Computed properties of HfNiAuSi2 (I-4m2)

This crystal was derived from ZrNiCuSi2 (I-4m2) by replacing Cu by Au, then replacing Zr by Hf.

Our DFT code relaxed the cell in r2SCAN, with our DFT code's soft PAW datasets, plane waves to 500 eV, Gaussian smearing of 0.1 eV. That geometry also served for RPA@r2SCAN (VASP). A copy was also relaxed with the hybrid HSE06 (our DFT code) and PBEsol (our DFT code).

Computing times, on virtual CPUs of a shared AMD EPYC server
Method | k-points | One run
r2SCAN (our DFT code) | 10×10×10 | 66 s on 1 CPU
r2SCAN (VASP) | 10×10×10 | not given
PBEsol (our DFT code) | 10×10×10 | 36 s on 1 CPU
r2SCAN-L (VASP) | 10×10×10 | not given
rSCAN (GPAW) | 10×10×10 | not given
HSE06 (our DFT code) | 10×10×10 | 50 s on 8 CPUs
RPA@r2SCAN (VASP) | n/a | not given
PBEsol+DMFT (w2dynamics) | 10×10×10 | not given
One run is the wall time to compute the 5-atom cell from scratch, at fixed geometry with those k-points, plus any analysis of its bands, orbitals and charges, which differs between methods. The RPA's time for a cell covers about twenty starts of its program, on the primitive cell and several k-meshes, which count as one run. DMFT's k-points and times are for primitive cells, which can have fewer atoms, and one run covers its bands and all the iterations of its loop.

The properties listed below are for a state with no moment on Ni. The RPA's numerical error is about 5 meV per atom in a crystal with a clear gap and 15 in one without, or at times three times that, so it doesn't resolve smaller differences. Its formation energies count from magnetic elements whose own energies can be 0.1 to 0.2 eV per atom off. HSE06 tends to make a metal's bands too wide and its moments too large, so a GGA is often nearer to measurement. The density of states is a broadened average over interpolated bands, and can be 20% or more from the value at the Fermi level itself.

Formation energy (eV/atom): r2SCAN gives −0.431, HSE06 gives −0.471, PBEsol gives −0.506, RPA@r2SCAN gives −0.334
Volume per atom (Å³): r2SCAN gives 15.06, HSE06 gives 15.08, PBEsol gives 14.89
Density of states within 0.4 eV of E_F (states/eV per atom): r2SCAN gives 0.33, HSE06 gives 0.25, PBEsol gives 0.36

It has no band gap in r2SCAN, and the states at the Fermi level are mainly Hf d and Ni d. It has none in HSE06 either. Dynamical mean-field theory (PBEsol+DMFT in w2dynamics; U = 8.5 eV and J = 0.93 eV on Ni d) describes the paramagnet at 600 K. Such results depend on U and J. The paramagnet is a Fermi liquid. It has a mass enhancement of 1.1 and no large unscreened d moment.

At 0 K, PBEsol finds almost no stiffness against one strain.

The crystal is tetragonal, I-4m2 (No. 119), with a = 3.818 Å, c = 10.334 Å. Its sites are Si 4e (0, 0, 0.3909); Ni 2d (1/2, 0, 1/4); Au 2c (0, 1/2, 1/4); Hf 2a (0, 0, 0).